Relaxed structures: Si

Biaxial strain was applied to pure Si in the (10-10) plane. Positive strain is tensile. The atoms and the rest of the lattice relaxed, so that the only stress is the imposed one.

Si (P63/mmc), -1% biaxial strain in the (10-10) plane, relaxed in PBE (Quantum ESPRESSO):
{"group": "Cmcm", "cell": {"a": 3.811, "b": 6.699, "c": 6.299}, "sites": [["Si", "8f", 0, 0.334, 0.5625]]}

Si (P63/mmc), -0.5% biaxial strain in the (10-10) plane, relaxed in PBE (Quantum ESPRESSO):
{"group": "Cmcm", "cell": {"a": 3.831, "b": 6.683, "c": 6.331}, "sites": [["Si", "8f", 0, 0.3337, 0.5627]]}

Si (P63/mmc), +0.5% biaxial strain in the (10-10) plane, relaxed in PBE (Quantum ESPRESSO):
{"group": "Cmcm", "cell": {"a": 3.869, "b": 6.653, "c": 6.394}, "sites": [["Si", "8f", 0, 0.333, 0.5631]]}

Si (P63/mmc), +1% biaxial strain in the (10-10) plane, relaxed in PBE (Quantum ESPRESSO):
{"group": "Cmcm", "cell": {"a": 3.888, "b": 6.639, "c": 6.426}, "sites": [["Si", "8f", 0, 0.3327, 0.5633]]}

Si (P63/mmc), +1% biaxial strain in the (10-10) plane, other dimensions held, relaxed in PBE (Quantum ESPRESSO):
{"group": "Cmcm", "cell": {"a": 3.888, "b": 6.668, "c": 6.426}, "sites": [["Si", "8f", 0, 0.3329, 0.5632]]}
